Crystal record: AuCuS (Cmcm)

This crystal was modelled from AgCuS (Cmc21) by replacing Ag by Au.

We optimised the atoms and lattice with plane-wave r2SCAN in VASP, keeping the symmetry. We then ran the hybrid HSE06 (VASP) on the result. For comparison we relaxed it with PBEsol (VASP) and the machine-learned potential PET-MAD-S 1.6.

Computing times, on virtual CPUs of a shared Intel Xeon server
Method | k-points | One run
r2SCAN (VASP) | 11×11×5 | 3.8 min on 6 CPUs
PBEsol (VASP) | 11×11×5 | 3.4 min on 1 CPU
r2SCAN+D4 (VASP) | 11×11×5 | 13 min on 2 CPUs
TASK (VASP) | 11×11×5 | 7 min on 2 CPUs
HSE06 (VASP) | 6×6×3 | 9 min on 16 CPUs
PET-MAD-S 1.6 | n/a | under 1 s on 1 CPU
One run is the wall time to compute the 6-atom cell from scratch, at fixed geometry with those k-points, plus any analysis of its bands, orbitals and charges, which differs between methods.

The formation energy's elemental references include the S8 molecule.

The crystal is orthorhombic (Cmcm). Its primitive cell in extended XYZ format, in Å:
6
Lattice="1.97 -3.4976 0 1.97 3.4976 0 0 0 8.0754" pbc="T T T"
S 1.97 -2.296 2.011
S 1.97 2.296 6.048
Cu 1.97 0.001 6.048
Cu 1.97 -0.001 2.011
Au 0 0 4.03
Au 0 0 8.067

At 0 K, PET-MAD-S 1.6 finds no imaginary vibration in a supercell of 24 atoms.

Method | Band gap (eV) | Formation energy (eV/atom) | Volume per atom (Å³) | Bulk modulus (GPa)
r2SCAN | 0.10 | −0.157 | 18.55 | n/a
HSE06 | 0.74 | n/a | n/a | n/a
PBEsol | 0.00 | −0.078 | 17.89 | n/a
PET-MAD-S 1.6 | n/a | −0.148 | 18.61 | 61